Relaxed structures: Sc2GaAlO6

One point defect at a time was put into Sc2GaAlO6: O vacancy (site 2 of 2); Al vacancy. The perfect cell has 40 atoms. Its lattice was held, and the atoms relaxed.

A neutral O vacancy (site 2 of 2) in Sc2GaAlO6 (R3), 40-atom cell, relaxed in r2SCAN:
39
Lattice="-5.0969 -2.9427 4.5911 5.0969 -2.9427 4.5911 0 5.8853 4.5911" pbc="T T T"
Sc 0.02 0.006 2.068
O 0.926 -1.311 3.449
O -1.61 -0.166 3.448
O 0.679 1.51 3.384
Al -2.645 -1.455 4.285
Al 2.539 -1.453 4.379
Al 0.014 2.914 4.381
Ga -0.183 -0.309 5.247
O -3.292 -0.173 5.611
O 1.531 2.998 5.639
O 1.817 -2.807 5.661
O -3.164 -2.733 5.664
O 4.07 -1.434 5.652
O 1.773 -0.197 5.663
O -0.691 1.594 5.657
O -0.771 4.232 5.663
Sc -2.531 1.502 6.522
Sc 2.52 1.461 6.528
Sc 0.013 -2.979 6.572
Sc 2.572 -1.465 7.278
Sc -2.596 -1.432 7.312
Sc 0.017 2.956 7.265
O 0.838 -4.244 8.042
O -1.565 -3.039 8.068
O 0.677 -1.526 8.07
O -1.63 0.203 8.054
O 3.454 0.193 8.074
O 0.989 1.338 8.054
O -4.087 1.367 8.074
O -1.857 2.929 8.084
O 3.211 2.899 8.071
Al 0.016 0.013 8.967
Ga -2.544 1.494 9.425
Ga 2.579 1.486 9.427
Ga -0.021 -2.936 9.451
O 1.514 0.064 10.247
O -0.794 1.296 10.242
O -0.712 -1.324 10.253
Sc -0.035 -0.045 11.862

A neutral Al vacancy in Sc2GaAlO6 (R3), 40-atom cell, spin-polarized, relaxed in r2SCAN:
{"group": "R3", "cell": {"a": 10.194, "c": 13.773}, "sites": [["Al", "9b", 0.1644, 0.3337, 0.985], ["Ga", "3a", 0, 0, 0.3512], ["Ga", "9b", 0.1626, 0.8285, 0.6872], ["O", "9b", 0.0094, 0.3583, 0.7436], ["O", "9b", 0.0128, 0.845, 0.7543], ["O", "9b", 0.0159, 0.6694, 0.5902], ["O", "9b", 0.0188, 0.8323, 0.0769], ["O", "9b", 0.0275, 0.2096, 0.5862], ["O", "9b", 0.1494, 0.4755, 0.5838], ["O", "9b", 0.1595, 0.0149, 0.2539], ["O", "9b", 0.1781, 0.6916, 0.0822], ["Sc", "3a", 0, 0, 0.1409], ["Sc", "3a", 0, 0, 0.838], ["Sc", "9b", 0.0004, 0.4988, 0.1355], ["Sc", "9b", 0.0056, 0.5064, 0.8606]]}
